Orthorhombic Ag2CuAsS4 from first principles

This crystal was derived from Ag2CuAsS4 (I-4) by rearranging the As and Ag atoms into a pattern of space group Aem2.

r2SCAN: meta-GGA DFT (VASP), gave the structure
PBEsol: plane-wave DFT (GPAW), relaxed for itself
MACE-MPA-0: machine-learned potential, relaxed for itself

Computing times, on virtual CPUs of a shared Intel Xeon server
Method | k-points | One run
r2SCAN (VASP) | 5×5×4 | not given
PBEsol (GPAW) | 5×5×4 | 4.1 min on 8 CPUs
mTASK (VASP) | 5×5×4 | not given
HSE06 (VASP) | 3×3×2 | not given
MACE-MPA-0 | n/a | under 1 s on 1 CPU
One run is the wall time to compute the 16-atom cell from scratch, at fixed geometry with those k-points, plus any analysis of its bands, orbitals and charges, which differs between methods.

The formation energy's elemental references include the S8 molecule. The density of states is a broadened average over interpolated bands, and can be 20% or more from the value at the Fermi level itself.

Method | Formation energy (eV/atom) | Volume per atom (Å³) | Density of states within 0.4 eV of E_F (states/eV per atom)
r2SCAN | −0.111 | 21.05 | 0.52
PBEsol | −0.066 | 20.46 | 0.51
MACE-MPA-0 | −0.063 | 21.44 | n/a

It has no band gap in r2SCAN, and the states at the Fermi level are mainly S p, Ag d and Cu d.

At 0 K, MACE-MPA-0 finds it unstable, with imaginary vibration at the zone centre (down to 34i cm⁻¹). In r2SCAN another ordering, of space group C2, lies 94 meV/atom lower.

The crystal is orthorhombic (Aem2). Its primitive cell in extended XYZ format, in Å:
16
Lattice="2.9885 2.9885 -5.0757 2.9885 2.9885 5.0757 5.55 -5.55 0" pbc="T T T"
S 4.352 1.871 1.157
S 7.223 -0.999 -3.583
S 7.158 -3.693 -1.208
S 7.621 1.822 -1.208
S 7.325 -1.102 1.492
S 4.646 1.577 -3.919
S 9.916 -0.935 -1.208
S 4.402 -1.398 -1.208
Cu 8.564 -2.341 0.006
Cu 2.995 -2.749 0.006
As 5.78 -2.545 2.547
As 5.78 -2.545 -2.529
Ag 3.005 0.23 -2.71
Ag 0.163 0.083 -0.076
Ag 5.847 0.377 -0.076
Ag 3.005 0.23 2.366